Computed properties of Pt2CuAl5 (Pm)

This crystal was modelled from Ni2CuAl5 (Pm; itself made from Al by substitution) by replacing Ni by Pt.

Method
The geometry is from PBEsol (VASP, 500 eV cutoff) under symmetry constraints.

Computing times, on virtual CPUs of a shared server
Method | k-points | One run
PBEsol (VASP) | 8×12×4 | 3.5 min on 1 CPU
rSCAN (VASP) | 8×12×4 | 3.1 min on 8 CPUs
One run is the wall time to compute the 8-atom cell from scratch, at fixed geometry with those k-points, plus any analysis of its bands, orbitals and charges, which differs between methods.

The density of states is a broadened average over interpolated bands, and can be 20% or more from the value at the Fermi level itself.

Structure
The crystal is monoclinic (Pm). Its primitive cell in JSON:
{"lattice_angstrom": [[4.4522, 0.0, -0.1174], [0.0, 3.0634, 0.0], [-1.705, 0.0, 8.6147]], "species": ["Al", "Al", "Al", "Al", "Al", "Pt", "Pt", "Cu"], "fractional": [[0.0089, 0.0, 0.0044], [0.7239, 0.5, 0.7436], [0.33, 0.5, 0.2545], [0.2324, 0.0, 0.758], [0.9423, 0.5, 0.489], [0.4315, 0.0, 0.5046], [0.8232, 0.0, 0.2519], [0.5078, 0.5, 0.994]]}

Properties
Property | PBEsol
Formation energy (eV/atom) | −0.523
Volume per atom (Å³) | 14.61
Density of states at E_F (states/eV per atom) | 0.28

It has no band gap in PBEsol. The machine-learned potential SevenNet-0 has no result, as it relaxes the parent to another structure. The force field EAM has no result, as it relaxes the crystal to another structure.